Relaxed structures: Cd4Se3Te

In Cd4Se3Te, every Cd atom was replaced by Zn or Hg. Each began in the structure of Cd4Se3Te, and the atoms and the lattice relaxed within its symmetry.

Cd4Se3Te (P3m1), relaxed in r2SCAN:
{"group": "P3m1", "cell": {"a": 4.415, "c": 14.407}, "sites": [["Cd", "1a", 0, 0, 0.2539], ["Cd", "1a", 0, 0, 0.7382], ["Cd", "1c", "2/3", "1/3", 0.0126], ["Cd", "1c", "2/3", "1/3", 0.4958], ["Se", "1a", 0, 0, 0.4387], ["Se", "1c", "2/3", "1/3", 0.1967], ["Se", "1c", "2/3", "1/3", 0.6806], ["Te", "1a", 0, 0, 0.9352]]}

Zn4Se3Te (P3m1), relaxed in r2SCAN:
{"group": "P3m1", "cell": {"a": 4.082, "c": 13.406}, "sites": [["Se", "1a", 0, 0, 0.4378], ["Se", "1c", "2/3", "1/3", 0.1956], ["Se", "1c", "2/3", "1/3", 0.6801], ["Te", "1a", 0, 0, 0.9359], ["Zn", "1a", 0, 0, 0.2541], ["Zn", "1a", 0, 0, 0.7387], ["Zn", "1c", "2/3", "1/3", 0.0131], ["Zn", "1c", "2/3", "1/3", 0.4964]]}

Hg4Se3Te (P3m1), relaxed in r2SCAN:
{"group": "P3m1", "cell": {"a": 4.441, "c": 14.543}, "sites": [["Hg", "1a", 0, 0, 0.2535], ["Hg", "1a", 0, 0, 0.7398], ["Hg", "1c", "2/3", "1/3", 0.0121], ["Hg", "1c", "2/3", "1/3", 0.496], ["Se", "1a", 0, 0, 0.4382], ["Se", "1c", "2/3", "1/3", 0.1955], ["Se", "1c", "2/3", "1/3", 0.681], ["Te", "1a", 0, 0, 0.9356]]}

Hg4Se3Te (P3m1), held on the lattice of Cd4Se3Te, relaxed in r2SCAN:
{"group": "P3m1", "cell": {"a": 4.415, "c": 14.407}, "sites": [["Hg", "1a", 0, 0, 0.2533], ["Hg", "1a", 0, 0, 0.7395], ["Hg", "1c", "2/3", "1/3", 0.0122], ["Hg", "1c", "2/3", "1/3", 0.4956], ["Se", "1a", 0, 0, 0.4385], ["Se", "1c", "2/3", "1/3", 0.1959], ["Se", "1c", "2/3", "1/3", 0.6811], ["Te", "1a", 0, 0, 0.9355]]}
